Relaxed structures: RbFeSe2

Biaxial strain was applied to RbFeSe2 in the (010) plane. Positive strain is tensile. The atoms and the rest of the lattice relaxed, so that the only stress is the imposed one.

RbFeSe2 (C2/c), -0.8% biaxial strain in the (010) plane, spin-polarized, relaxed in HSE06:
{"group": "C2/c", "cell": {"a": 7.579, "b": 12.393, "c": 5.78, "beta": 112.66}, "sites": [["Fe", "4e", 0, 0.4972, 0.75], ["Rb", "4e", 0, 0.1414, 0.25], ["Se", "8f", 0.1922, 0.3927, 0.1018]]}

RbFeSe2 (C2/c), -0.8% biaxial strain in the (010) plane, spin-polarized, relaxed in PBEsol:
{"group": "C2/c", "cell": {"a": 7.319, "b": 11.926, "c": 5.401, "beta": 111.69}, "sites": [["Fe", "4e", 0, 0.4995, 0.75], ["Rb", "4e", 0, 0.1399, 0.25], ["Se", "8f", 0.194, 0.3887, 0.0973]]}

RbFeSe2 (C2/c), -0.8% biaxial strain in the (010) plane, spin-polarized, relaxed in r2SCAN:
{"group": "C2/c", "cell": {"a": 7.457, "b": 12.276, "c": 5.666, "beta": 112.46}, "sites": [["Fe", "4e", 0, 0.498, 0.75], ["Rb", "4e", 0, 0.1415, 0.25], ["Se", "8f", 0.1938, 0.3913, 0.1008]]}

RbFeSe2 (C2/c), +0.8% biaxial strain in the (010) plane, spin-polarized, relaxed in HSE06:
{"group": "C2/c", "cell": {"a": 7.702, "b": 12.262, "c": 5.873, "beta": 112.66}, "sites": [["Fe", "4e", 0, 0.4969, 0.75], ["Rb", "4e", 0, 0.1405, 0.25], ["Se", "8f", 0.1896, 0.3929, 0.1011]]}

RbFeSe2 (C2/c), +0.8% biaxial strain in the (010) plane, spin-polarized, relaxed in PBEsol:
{"group": "C2/c", "cell": {"a": 7.437, "b": 11.812, "c": 5.489, "beta": 111.69}, "sites": [["Fe", "4e", 0, 0.4994, 0.75], ["Rb", "4e", 0, 0.1384, 0.25], ["Se", "8f", 0.1914, 0.3885, 0.0963]]}

RbFeSe2 (C2/c), +0.8% biaxial strain in the (010) plane, spin-polarized, relaxed in r2SCAN:
{"group": "C2/c", "cell": {"a": 7.577, "b": 12.151, "c": 5.758, "beta": 112.46}, "sites": [["Fe", "4e", 0, 0.4976, 0.75], ["Rb", "4e", 0, 0.1403, 0.25], ["Se", "8f", 0.1913, 0.3914, 0.1]]}

RbFeSe2 (C2/c), +1.6% biaxial strain in the (010) plane, spin-polarized, relaxed in HSE06:
{"group": "C2/c", "cell": {"a": 7.763, "b": 12.2, "c": 5.92, "beta": 112.66}, "sites": [["Fe", "4e", 0, 0.4966, 0.75], ["Rb", "4e", 0, 0.1401, 0.25], ["Se", "8f", 0.1883, 0.393, 0.1008]]}

RbFeSe2 (C2/c), +1.6% biaxial strain in the (010) plane, spin-polarized, relaxed in PBEsol:
{"group": "C2/c", "cell": {"a": 7.496, "b": 11.751, "c": 5.532, "beta": 111.69}, "sites": [["Fe", "4e", 0, 0.4993, 0.75], ["Rb", "4e", 0, 0.1379, 0.25], ["Se", "8f", 0.1903, 0.3884, 0.0958]]}

RbFeSe2 (C2/c), +1.6% biaxial strain in the (010) plane, spin-polarized, relaxed in r2SCAN:
{"group": "C2/c", "cell": {"a": 7.637, "b": 12.091, "c": 5.804, "beta": 112.46}, "sites": [["Fe", "4e", 0, 0.4975, 0.75], ["Rb", "4e", 0, 0.1397, 0.25], ["Se", "8f", 0.19, 0.3914, 0.0996]]}

RbFeSe2 (C2/c), +1.6% biaxial strain in the (010) plane, other dimensions held, spin-polarized, relaxed in HSE06:
{"group": "C2/c", "cell": {"a": 7.763, "b": 12.328, "c": 5.92, "beta": 112.66}, "sites": [["Fe", "4e", 0, 0.4968, 0.75], ["Rb", "4e", 0, 0.1405, 0.25], ["Se", "8f", 0.188, 0.3939, 0.1005]]}

RbFeSe2 (C2/c), +1.6% biaxial strain in the (010) plane, other dimensions held, spin-polarized, relaxed in PBEsol:
{"group": "C2/c", "cell": {"a": 7.496, "b": 11.869, "c": 5.532, "beta": 111.69}, "sites": [["Fe", "4e", 0, 0.4993, 0.75], ["Rb", "4e", 0, 0.1387, 0.25], ["Se", "8f", 0.1901, 0.3893, 0.0958]]}

RbFeSe2 (C2/c), +1.6% biaxial strain in the (010) plane, other dimensions held, spin-polarized, relaxed in r2SCAN:
{"group": "C2/c", "cell": {"a": 7.637, "b": 12.214, "c": 5.804, "beta": 112.46}, "sites": [["Fe", "4e", 0, 0.4976, 0.75], ["Rb", "4e", 0, 0.1403, 0.25], ["Se", "8f", 0.1898, 0.3923, 0.0994]]}
